Relaxed structures: BaAlGaSe4

In BaAlGaSe4, every Ba atom was replaced by Ca or Sr. Each began in the structure of BaAlGaSe4, and the atoms and the lattice relaxed within its symmetry.

BaAlGaSe4 (Ama2), relaxed in SOGGA11 (VASP):
{"group": "Ama2", "cell": {"a": 12.432, "b": 12.364, "c": 6.419}, "sites": [["Al", "4b", 0.25, 0.2424, 0.4994], ["Ba", "4a", 0, 0, 0.0008], ["Ga", "4b", 0.25, 0.2551, 0.0005], ["Se", "4b", 0.25, 0.1008, 0.7612], ["Se", "4b", 0.25, 0.3963, 0.732], ["Se", "8c", 0.1029, 0.2476, 0.2531]]}

CaAlGaSe4 (Ama2), relaxed in PBEsol (our DFT code):
{"group": "Ama2", "cell": {"a": 10.509, "b": 10.476, "c": 6.206}, "sites": [["Al", "4b", 0.25, 0.2638, 0.0015], ["Ca", "4a", 0, 0, 0.0014], ["Ga", "4b", 0.25, 0.2371, 0.4979], ["Se", "4b", 0.25, 0.0756, 0.772], ["Se", "4b", 0.25, 0.4263, 0.7309], ["Se", "8c", 0.0736, 0.2514, 0.2482]]}

CaAlGaSe4 (Ama2), relaxed in SOGGA11 (VASP):
{"group": "Ama2", "cell": {"a": 10.669, "b": 10.7, "c": 6.291}, "sites": [["Al", "4b", 0.25, 0.2623, 0.001], ["Ca", "4a", 0, 0, 0.0014], ["Ga", "4b", 0.25, 0.2399, 0.4983], ["Se", "4b", 0.25, 0.0789, 0.7754], ["Se", "4b", 0.25, 0.4244, 0.731], ["Se", "8c", 0.0755, 0.2524, 0.2465]]}

SrAlGaSe4 (Ama2), relaxed in PBEsol (our DFT code):
{"group": "Ama2", "cell": {"a": 10.867, "b": 10.808, "c": 6.207}, "sites": [["Al", "4b", 0.25, 0.2386, 0.4989], ["Ga", "4b", 0.25, 0.2595, 0.0016], ["Se", "4b", 0.25, 0.0783, 0.7643], ["Se", "4b", 0.25, 0.4191, 0.7325], ["Se", "8c", 0.0793, 0.2484, 0.252], ["Sr", "4a", 0, 0, 0.9986]]}

SrAlGaSe4 (Ama2), relaxed in SOGGA11 (VASP):
{"group": "Ama2", "cell": {"a": 11.762, "b": 11.486, "c": 6.38}, "sites": [["Al", "4b", 0.25, 0.238, 0.4984], ["Ga", "4b", 0.25, 0.2556, 0.0007], ["Se", "4b", 0.25, 0.0872, 0.768], ["Se", "4b", 0.25, 0.406, 0.7245], ["Se", "8c", 0.0938, 0.2453, 0.2527], ["Sr", "4a", 0, 0, 0.0028]]}

SrAlGaSe4 (Ama2), held on the lattice of BaAlGaSe4, relaxed in r2SCAN (our DFT code):
{"group": "Ama2", "cell": {"a": 11.484, "b": 11.435, "c": 6.251}, "sites": [["Al", "4b", 0.25, 0.2395, 0.4992], ["Ga", "4b", 0.25, 0.2589, 0.0012], ["Se", "4b", 0.25, 0.0878, 0.7655], ["Se", "4b", 0.25, 0.4099, 0.7305], ["Se", "8c", 0.0886, 0.2484, 0.2522], ["Sr", "4a", 0, 0, 0.9992]]}

SrAlGaSe4 (Ama2), held on the lattice of BaAlGaSe4, relaxed in PBEsol (our DFT code):
{"group": "Ama2", "cell": {"a": 11.274, "b": 11.216, "c": 6.208}, "sites": [["Al", "4b", 0.25, 0.2389, 0.499], ["Ga", "4b", 0.25, 0.2599, 0.0014], ["Se", "4b", 0.25, 0.0838, 0.7672], ["Se", "4b", 0.25, 0.4143, 0.7295], ["Se", "8c", 0.0845, 0.2486, 0.252], ["Sr", "4a", 0, 0, 0.9989]]}
